Relaxed structures: Ti3Cu2Al4

Films of Ti3Cu2Al4 were cut with (001), (010) or (110) faces. Each has the bulk's composition, and bare surfaces. Indices refer to the conventional cell of the ordered crystal (C2/m). On the hexagonal axes of the simpler crystal in which Al and Cu aren't told apart, (001) is of the type {10-11}, (010) is of the type {11-20} and (110) is of the type {21-31}. The in-plane lattice was held at the bulk's, and all atoms relaxed.

Ti3Cu2Al4 (C2/m), relaxed in r2SCAN+rVV10:
{"group": "C2/m", "cell": {"a": 9.303, "b": 4.24, "c": 7.884, "beta": 120.55}, "sites": [["Al", "4i", 0.0742, 0, 0.3995], ["Al", "4i", 0.2118, 0.5, 0.056], ["Cu", "4i", 0.1103, 0.5, 0.2794], ["Ti", "2a", 0, 0, 0], ["Ti", "4i", 0.1601, 0.5, 0.6729]]}

The (001) surface of Ti3Cu2Al4 (C2/m), 13.5 Å film, relaxed in r2SCAN:
18
Lattice="5.1232 0.001 0 -1.762 3.8655 0 0 0 25.1907" pbc="T T F"
Al 0.728 2.666 6.634
Ti 3.206 1.461 7.016
Cu 0.748 0.341 7.336
Al 2.343 3.402 8.807
Ti -0.375 2.164 9.214
Al 2.155 0.982 9.569
Cu 0.488 0.222 11.094
Ti 1.385 2.965 11.431
Al 3.982 1.815 11.923
Al 1.977 0.901 13.268
Ti 2.812 3.616 13.759
Cu 0.347 2.493 14.096
Al 3.804 1.734 15.622
Ti 1.21 0.551 15.977
Al 1.853 3.179 16.384
Cu 0.088 2.374 17.855
Ti 2.752 1.255 18.175
Al 0.107 0.049 18.557

The (001) surface of Ti3Cu2Al4 (C2/m), 13.5 Å film, relaxed in PBEsol:
18
Lattice="5.1039 -0.0004 0 -1.7564 3.8532 0 0 0 25.1907" pbc="T T F"
Al 0.748 2.668 6.666
Ti 3.221 1.468 7.053
Cu 0.752 0.343 7.355
Al 2.355 3.4 8.841
Ti -0.365 2.161 9.228
Al 2.149 0.98 9.578
Cu 0.486 0.221 11.098
Ti 1.382 2.957 11.439
Al 3.974 1.811 11.933
Al 1.962 0.894 13.258
Ti 2.796 3.602 13.752
Cu 0.346 2.485 14.093
Al 3.786 1.726 15.613
Ti 1.196 0.545 15.963
Al 1.824 3.158 16.349
Cu 0.079 2.363 17.836
Ti 2.714 1.237 18.138
Al 0.083 0.038 18.525

The (001) surface of Ti3Cu2Al4 (C2/m), 13.5 Å film, relaxed in r2SCAN+rVV10:
18
Lattice="5.1116 0.0001 0 -1.7586 3.8581 0 0 0 25.1907" pbc="T T F"
Al 0.73 2.663 6.639
Ti 3.204 1.46 7.023
Cu 0.75 0.342 7.35
Al 2.34 3.396 8.816
Ti -0.37 2.161 9.221
Al 2.152 0.981 9.575
Cu 0.487 0.222 11.097
Ti 1.382 2.96 11.433
Al 3.975 1.812 11.926
Al 1.97 0.898 13.265
Ti 2.804 3.608 13.758
Cu 0.345 2.487 14.094
Al 3.792 1.729 15.615
Ti 1.203 0.548 15.97
Al 1.846 3.171 16.375
Cu 0.083 2.368 17.841
Ti 2.741 1.249 18.167
Al 0.103 0.047 18.551

The (010) surface of Ti3Cu2Al4 (C2/m), 8.5 Å film, relaxed in r2SCAN:
36
Lattice="8.6337 -0.0017 0 -2.8939 7.3501 0 0 0 19.3511" pbc="T T F"
Al 1.372 1.235 6.314
Al 4.368 6.114 6.314
Al 4.46 1.351 6.401
Al 1.28 5.997 6.401
Cu 7.18 1.278 6.54
Ti 2.87 3.674 6.518
Cu -1.44 6.07 6.54
Ti -0.029 3.593 6.657
Ti 5.768 3.756 6.657
Ti 0 0 8.481
Ti 2.904 0.077 8.537
Ti 2.836 7.272 8.537
Cu 4.31 2.445 8.606
Al 1.539 2.517 8.618
Al 4.201 4.832 8.618
Cu 1.43 4.903 8.606
Al 7.073 2.396 8.684
Al -1.334 4.953 8.684
Al 1.331 1.158 10.733
Cu 7.194 1.227 10.745
Al 4.43 1.277 10.667
Cu -1.454 6.121 10.745
Al 1.31 6.072 10.667
Al 4.409 6.191 10.733
Ti -0.034 3.598 10.814
Ti 5.774 3.751 10.814
Ti 2.87 3.674 10.871
Ti 2.899 0.081 12.695
Ti 2.841 7.267 12.695
Ti 0 0 12.833
Cu 4.324 2.394 12.811
Cu 1.416 4.954 12.811
Al 7.044 2.321 12.95
Al -1.304 5.027 12.95
Al 1.498 2.44 13.037
Al 4.242 4.909 13.037

The (010) surface of Ti3Cu2Al4 (C2/m), 8.5 Å film, relaxed in PBEsol:
36
Lattice="8.58 0.0001 0 -2.8744 7.3289 0 0 0 19.3511" pbc="T T F"
Al 1.346 1.22 6.315
Al 4.36 6.109 6.315
Al 4.454 1.348 6.404
Al 1.251 5.981 6.404
Ti 2.853 3.664 6.529
Cu 7.141 1.281 6.553
Cu -1.436 6.048 6.553
Ti -0.035 3.578 6.663
Ti 5.741 3.751 6.663
Ti 0 0 8.494
Ti 2.887 0.084 8.537
Ti 2.818 7.245 8.537
Cu 4.278 2.438 8.603
Al 1.531 2.509 8.618
Al 4.174 4.82 8.618
Cu 1.428 4.891 8.603
Al 7.016 2.389 8.693
Al -1.311 4.94 8.693
Al 1.322 1.155 10.733
Cu 7.155 1.226 10.748
Al 4.417 1.276 10.658
Cu -1.45 6.103 10.748
Al 1.289 6.053 10.658
Al 4.384 6.174 10.733
Ti -0.034 3.58 10.814
Ti 5.74 3.749 10.814
Ti 2.853 3.664 10.857
Ti 2.888 0.087 12.688
Ti 2.817 7.242 12.688
Ti 0 0 12.822
Cu 4.292 2.384 12.798
Cu 1.414 4.945 12.798
Al 6.979 2.316 12.947
Al -1.273 5.013 12.947
Al 1.507 2.444 13.036
Al 4.199 4.884 13.036

The (010) surface of Ti3Cu2Al4 (C2/m), 8.5 Å film, relaxed in r2SCAN+rVV10:
36
Lattice="8.6109 -0.003 0 -2.8874 7.3365 0 0 0 19.3511" pbc="T T F"
Al 1.365 1.227 6.314
Al 4.359 6.106 6.314
Al 4.452 1.347 6.401
Al 1.271 5.986 6.401
Cu 7.162 1.276 6.546
Ti 2.862 3.667 6.521
Cu -1.438 6.057 6.546
Ti -0.034 3.585 6.659
Ti 5.757 3.748 6.659
Ti 0 0 8.488
Ti 2.897 0.078 8.539
Ti 2.827 7.256 8.539
Cu 4.298 2.44 8.605
Al 1.533 2.51 8.618
Al 4.19 4.823 8.618
Cu 1.425 4.893 8.605
Al 7.052 2.389 8.688
Al -1.328 4.944 8.688
Al 1.329 1.156 10.734
Cu 7.174 1.224 10.746
Al 4.421 1.274 10.663
Cu -1.451 6.11 10.746
Al 1.302 6.059 10.663
Al 4.395 6.177 10.734
Ti -0.035 3.589 10.812
Ti 5.758 3.744 10.812
Ti 2.862 3.667 10.863
Ti 2.896 0.082 12.692
Ti 2.828 7.252 12.692
Ti 0 0 12.83
Cu 4.311 2.387 12.805
Cu 1.412 4.946 12.805
Al 7.021 2.317 12.95
Al -1.297 5.017 12.95
Al 1.497 2.439 13.038
Al 4.226 4.894 13.038

The (110) surface of Ti3Cu2Al4 (C2/m), 11.2 Å film, relaxed in r2SCAN:
27
Lattice="5.1232 -0.0072 0 -1.4633 7.0075 0 0 0 23.402" pbc="T T F"
Al 2.745 6.68 6.743
Cu 0.745 1.515 6.816
Ti 1.965 4.056 6.922
Al -0.574 3.477 7.628
Ti 0.232 6.039 7.876
Al 2.775 1.661 8.131
Al 2.728 5.529 9.051
Ti 0.177 1.105 9.231
Cu 1.041 3.845 9.476
Cu 2.714 0.495 10.254
Ti 3.718 3.159 10.377
Al -0.399 5.812 10.61
Al 1.226 2.432 11.448
Ti 2.065 5.152 11.701
Al 4.367 0.865 11.954
Al -0.595 4.5 12.792
Ti 1.875 0.138 13.025
Cu 2.879 2.802 13.148
Cu 3.088 6.46 13.926
Ti 0.293 2.199 14.171
Al 1.401 4.775 14.351
Al 2.818 1.636 15.271
Ti 3.898 4.265 15.526
Al -0.419 6.835 15.774
Ti 2.165 6.248 16.48
Cu -0.275 1.79 16.586
Al 1.384 3.624 16.659

The (110) surface of Ti3Cu2Al4 (C2/m), 11.2 Å film, relaxed in PBEsol:
27
Lattice="5.1039 -0.0003 0 -1.4483 6.9724 0 0 0 23.402" pbc="T T F"
Cu 0.746 1.519 6.834
Al 2.734 6.677 6.753
Ti 1.946 4.062 6.93
Al -0.58 3.479 7.636
Ti 0.243 6.026 7.889
Al 2.736 1.693 8.177
Al 2.715 5.511 9.06
Ti 0.154 1.101 9.242
Cu 1.045 3.816 9.469
Cu 2.705 0.494 10.264
Ti 3.713 3.155 10.388
Al -0.386 5.781 10.609
Al 1.229 2.417 11.439
Ti 2.064 5.131 11.701
Al 4.347 0.872 11.963
Al -0.59 4.481 12.793
Ti 1.863 0.134 13.014
Cu 2.871 2.795 13.138
Cu 3.083 6.445 13.933
Ti 0.319 2.188 14.16
Al 1.413 4.751 14.342
Al 2.84 1.596 15.225
Ti 3.885 4.235 15.513
Al -0.396 6.782 15.766
Ti 2.182 6.199 16.472
Cu -0.273 1.771 16.568
Al 1.394 3.585 16.649

The (110) surface of Ti3Cu2Al4 (C2/m), 11.2 Å film, relaxed in r2SCAN+rVV10:
27
Lattice="5.1116 -0.0057 0 -1.4578 6.9921 0 0 0 23.402" pbc="T T F"
Al 2.738 6.672 6.744
Cu 0.745 1.513 6.825
Ti 1.959 4.048 6.922
Al -0.574 3.471 7.634
Ti 0.231 6.029 7.881
Al 2.764 1.663 8.144
Al 2.721 5.52 9.052
Ti 0.173 1.103 9.238
Cu 1.043 3.833 9.476
Cu 2.707 0.493 10.259
Ti 3.712 3.154 10.382
Al -0.397 5.798 10.611
Al 1.224 2.428 11.447
Ti 2.062 5.142 11.701
Al 4.358 0.864 11.955
Al -0.591 4.491 12.791
Ti 1.87 0.137 13.02
Cu 2.875 2.799 13.143
Cu 3.081 6.451 13.926
Ti 0.296 2.195 14.164
Al 1.403 4.764 14.35
Al 2.817 1.629 15.258
Ti 3.893 4.255 15.521
Al -0.414 6.819 15.768
Ti 2.164 6.235 16.48
Cu -0.275 1.785 16.577
Al 1.386 3.611 16.658
